Relaxed structures: Cu2ZnGeS4

In Cu2ZnGeS4, one Zn atom in 5 was replaced by Cd or In. All runs used one cell of 40 atoms, in which the atoms and the lattice relaxed.

Cu2ZnGeS4 (I-42m), relaxed in r2SCAN+rVV10 (our DFT code):
{"group": "I-42m", "cell": {"a": 5.261, "c": 10.578}, "sites": [["Cu", "4d", 0, 0.5, 0.25], ["Ge", "2b", 0, 0, 0.5], ["S", "8i", 0.2426, 0.2426, 0.6273], ["Zn", "2a", 0, 0, 0]]}

Cu2ZnGeS4 (I-42m), relaxed in HSE12s+SOC (our DFT code):
{"group": "I-42m", "cell": {"a": 5.307, "c": 10.783}, "sites": [["Cu", "4d", 0, 0.5, 0.25], ["Ge", "2b", 0, 0, 0.5], ["S", "8i", 0.2388, 0.2388, 0.6233], ["Zn", "2a", 0, 0, 0]]}

Cd substituting for Zn in Cu2ZnGeS4 (I-42m), 1 in 5, relaxed in r2SCAN (our DFT code):
{"group": "I-4", "cell": {"a": 11.896, "c": 10.609}, "sites": [["Cd", "2a", 0, 0, 0], ["Cu", "2c", 0, 0.5, 0.25], ["Cu", "2d", 0, 0.5, 0.75], ["Cu", "8g", 0.0998, 0.2025, 0.7476], ["Cu", "8g", 0.1023, 0.2018, 0.2517], ["Ge", "2b", 0, 0, 0.5], ["Ge", "8g", 0.0994, 0.6959, 0.0013], ["S", "8g", 0.0457, 0.3486, 0.8727], ["S", "8g", 0.0486, 0.8554, 0.6276], ["S", "8g", 0.0509, 0.3512, 0.3742], ["S", "8g", 0.055, 0.8345, 0.1355], ["S", "8g", 0.243, 0.748, 0.8748], ["Zn", "8g", 0.1024, 0.7012, 0.5012]]}

Cd substituting for Zn in Cu2ZnGeS4 (I-42m), 1 in 5, relaxed in PBEsol (our DFT code):
{"group": "I-4", "cell": {"a": 11.832, "c": 10.519}, "sites": [["Cd", "2a", 0, 0, 0], ["Cu", "2c", 0, 0.5, 0.25], ["Cu", "2d", 0, 0.5, 0.75], ["Cu", "8g", 0.0999, 0.2025, 0.7474], ["Cu", "8g", 0.1022, 0.2017, 0.252], ["Ge", "2b", 0, 0, 0.5], ["Ge", "8g", 0.0993, 0.6963, 0.0011], ["S", "8g", 0.0468, 0.3489, 0.8708], ["S", "8g", 0.0489, 0.8542, 0.6293], ["S", "8g", 0.0502, 0.351, 0.3724], ["S", "8g", 0.0545, 0.836, 0.1374], ["S", "8g", 0.2442, 0.7486, 0.873], ["Zn", "8g", 0.1022, 0.7011, 0.5011]]}

Cd substituting for Zn in Cu2ZnGeS4 (I-42m), 1 in 5, relaxed in r2SCAN+rVV10 (our DFT code):
{"group": "I-4", "cell": {"a": 11.851, "c": 10.56}, "sites": [["Cd", "2a", 0, 0, 0], ["Cu", "2c", 0, 0.5, 0.25], ["Cu", "2d", 0, 0.5, 0.75], ["Cu", "8g", 0.0997, 0.2025, 0.7476], ["Cu", "8g", 0.1025, 0.2018, 0.2517], ["Ge", "2b", 0, 0, 0.5], ["Ge", "8g", 0.0993, 0.6959, 0.0013], ["S", "8g", 0.046, 0.3487, 0.8724], ["S", "8g", 0.0487, 0.8552, 0.628], ["S", "8g", 0.0506, 0.3511, 0.3739], ["S", "8g", 0.0549, 0.8347, 0.1359], ["S", "8g", 0.2432, 0.7481, 0.8745], ["Zn", "8g", 0.1024, 0.7014, 0.5012]]}

Cd substituting for Zn in Cu2ZnGeS4 (I-42m), 1 in 5, relaxed in HSE12s+SOC (our DFT code):
{"group": "I-4", "cell": {"a": 11.955, "c": 10.758}, "sites": [["Cd", "2a", 0, 0, 0], ["Cu", "2c", 0, 0.5, 0.25], ["Cu", "2d", 0, 0.5, 0.75], ["Cu", "8g", 0.0998, 0.2022, 0.7482], ["Cu", "8g", 0.1021, 0.2017, 0.2514], ["Ge", "2b", 0, 0, 0.5], ["Ge", "8g", 0.0997, 0.6958, 0.0012], ["S", "8g", 0.0435, 0.3479, 0.8766], ["S", "8g", 0.0479, 0.8575, 0.6239], ["S", "8g", 0.0527, 0.3517, 0.3776], ["S", "8g", 0.0553, 0.8332, 0.1309], ["S", "8g", 0.2412, 0.747, 0.878], ["Zn", "8g", 0.1024, 0.7013, 0.501]]}

Cd substituting for Zn in Cu2ZnGeS4 (I-42m), 1 in 5, relaxed in LDA (CP2K):
{"group": "I-4", "cell": {"a": 11.718, "c": 10.439}, "sites": [["Cd", "2a", 0, 0, 0], ["Cu", "2c", 0, 0.5, 0.25], ["Cu", "2d", 0, 0.5, 0.75], ["Cu", "8g", 0.0999, 0.2027, 0.7472], ["Cu", "8g", 0.1024, 0.2019, 0.2522], ["Ge", "2b", 0, 0, 0.5], ["Ge", "8g", 0.0992, 0.6962, 0.0012], ["S", "8g", 0.0465, 0.3488, 0.8711], ["S", "8g", 0.0488, 0.8545, 0.6289], ["S", "8g", 0.0505, 0.3512, 0.3729], ["S", "8g", 0.0548, 0.8351, 0.1376], ["S", "8g", 0.2437, 0.7485, 0.8735], ["Zn", "8g", 0.1022, 0.7012, 0.5012]]}

In substituting for Zn in Cu2ZnGeS4 (I-42m), 1 in 5, relaxed in r2SCAN (our DFT code):
{"group": "I-4", "cell": {"a": 11.936, "c": 10.634}, "sites": [["Cu", "2c", 0, 0.5, 0.25], ["Cu", "2d", 0, 0.5, 0.75], ["Cu", "8g", 0.0994, 0.2023, 0.7472], ["Cu", "8g", 0.1022, 0.2009, 0.2529], ["Ge", "2b", 0, 0, 0.5], ["Ge", "8g", 0.1002, 0.6941, 0.9982], ["In", "2a", 0, 0, 0], ["S", "8g", 0.048, 0.3493, 0.8716], ["S", "8g", 0.0487, 0.854, 0.6268], ["S", "8g", 0.05, 0.3508, 0.3728], ["S", "8g", 0.0539, 0.8379, 0.1354], ["S", "8g", 0.2453, 0.7491, 0.8728], ["Zn", "8g", 0.1019, 0.7011, 0.5004]]}

In substituting for Zn in Cu2ZnGeS4 (I-42m), 1 in 5, relaxed in PBEsol (our DFT code):
{"group": "I-4", "cell": {"a": 11.878, "c": 10.535}, "sites": [["Cu", "2c", 0, 0.5, 0.25], ["Cu", "2d", 0, 0.5, 0.75], ["Cu", "8g", 0.0994, 0.2023, 0.7471], ["Cu", "8g", 0.1022, 0.201, 0.253], ["Ge", "2b", 0, 0, 0.5], ["Ge", "8g", 0.1001, 0.6942, 0.9982], ["In", "2a", 0, 0, 0], ["S", "8g", 0.0491, 0.3497, 0.8697], ["S", "8g", 0.0491, 0.8528, 0.6287], ["S", "8g", 0.0491, 0.3506, 0.371], ["S", "8g", 0.0538, 0.8383, 0.1378], ["S", "8g", 0.2464, 0.7495, 0.8711], ["Zn", "8g", 0.1018, 0.7011, 0.5004]]}

In substituting for Zn in Cu2ZnGeS4 (I-42m), 1 in 5, relaxed in r2SCAN+rVV10 (our DFT code):
{"group": "I-4", "cell": {"a": 11.894, "c": 10.58}, "sites": [["Cu", "2c", 0, 0.5, 0.25], ["Cu", "2d", 0, 0.5, 0.75], ["Cu", "8g", 0.0994, 0.2022, 0.7472], ["Cu", "8g", 0.1023, 0.201, 0.2528], ["Ge", "2b", 0, 0, 0.5], ["Ge", "8g", 0.1, 0.6938, 0.9983], ["In", "2a", 0, 0, 0], ["S", "8g", 0.0483, 0.3493, 0.8712], ["S", "8g", 0.0487, 0.8541, 0.6272], ["S", "8g", 0.0496, 0.3507, 0.3725], ["S", "8g", 0.054, 0.8375, 0.1358], ["S", "8g", 0.2452, 0.7491, 0.8726], ["Zn", "8g", 0.1021, 0.7013, 0.5004]]}

In substituting for Zn in Cu2ZnGeS4 (I-42m), 1 in 5, relaxed in LDA (CP2K):
{"group": "I-4", "cell": {"a": 11.766, "c": 10.449}, "sites": [["Cu", "2c", 0, 0.5, 0.25], ["Cu", "2d", 0, 0.5, 0.75], ["Cu", "8g", 0.0993, 0.2023, 0.7472], ["Cu", "8g", 0.1023, 0.201, 0.2529], ["Ge", "2b", 0, 0, 0.5], ["Ge", "8g", 0.1, 0.694, 0.9984], ["In", "2a", 0, 0, 0], ["S", "8g", 0.0487, 0.3496, 0.8701], ["S", "8g", 0.0489, 0.8534, 0.6283], ["S", "8g", 0.0493, 0.3506, 0.3715], ["S", "8g", 0.0541, 0.837, 0.1379], ["S", "8g", 0.2457, 0.7491, 0.8716], ["Zn", "8g", 0.102, 0.7013, 0.5004]]}
